Monoclinic SnGeS4 from first principles

SnGeS4 was built from SiS2 (Pna21) by replacing Si by Sn, then replacing 50% of the Sn by Ge in an ordered pattern.

The geometry is from r2SCAN (our DFT code, 500 eV cutoff) under symmetry constraints. Single-point runs followed with the hybrid HSE06 (VASP). Values from PBEsol (our DFT code) follow a separate relaxation.

Computing times, on virtual CPUs of a shared AMD EPYC server
Method | k-points | One run
r2SCAN (our DFT code) | 4×3×4 | 76 s on 1 CPU
PBEsol (our DFT code) | 4×3×4 | 43 s on 1 CPU
r2SCAN+D3(BJ)-ATM (our DFT code) | 4×3×4 | 36 s on 1 CPU
TASK (GPAW) | 4×3×4 | not given
HSE06 (VASP) | 3×2×3 | not given
DD-PBE0 (our DFT code) | 3×2×3 | 76 s on 1 CPU
One run is the wall time to compute the 12-atom cell from scratch, at fixed geometry with those k-points, plus any analysis of its bands, orbitals and charges, which differs between methods. One run of DD-PBE0 (our DFT code) leaves out the run for its permittivity.

The formation energy's elemental references include the S8 molecule.

The crystal is monoclinic (Pc). Its primitive cell in extended XYZ format, in Å:
12
Lattice="-6.267 0 0 0 -8.1595 -0.0228 0 0.0171 6.1473" pbc="T T T"
Ge -0.471 -1.009 0.007
Ge -2.663 -5.08 3.069
Sn -5.798 -7.137 3.049
Sn -3.603 -3.049 6.134
S -0.28 -1.109 2.229
S -5.862 -7.228 5.476
S -2.854 -5.18 5.292
S -3.539 -3.157 2.414
S -0.558 -5.071 2.344
S -5.888 -2.872 5.342
S -2.576 -0.983 5.429
S -3.512 -6.961 2.257

Property | r2SCAN | HSE06 | PBEsol
Band gap (eV) | 2.45 | 3.13 | 1.83
Formation energy (eV/atom) | −0.415 | n/a | −0.323
Volume per atom (Å³) | 26.20 | n/a | 25.19
Mean static permittivity | 8.6 | n/a | 10.1
Bulk modulus (GPa) | n/a | n/a | 17
Harmonic-mean electron mass (m_e) | 0.419 | n/a | 0.327

In r2SCAN the gap is direct; the valence edge is mainly S p; the conduction edge is mainly S p and Sn s. Local-orbital PBEsol+D3(BJ) in the program SIESTA disagrees on the volume per atom, giving 22.85 Å³.

At 0 K, r2SCAN finds no imaginary vibration at the zone centre. Its r2SCAN energy of mixing from SnS2 and GeS2 in the Pna21 structure is −5 meV/atom.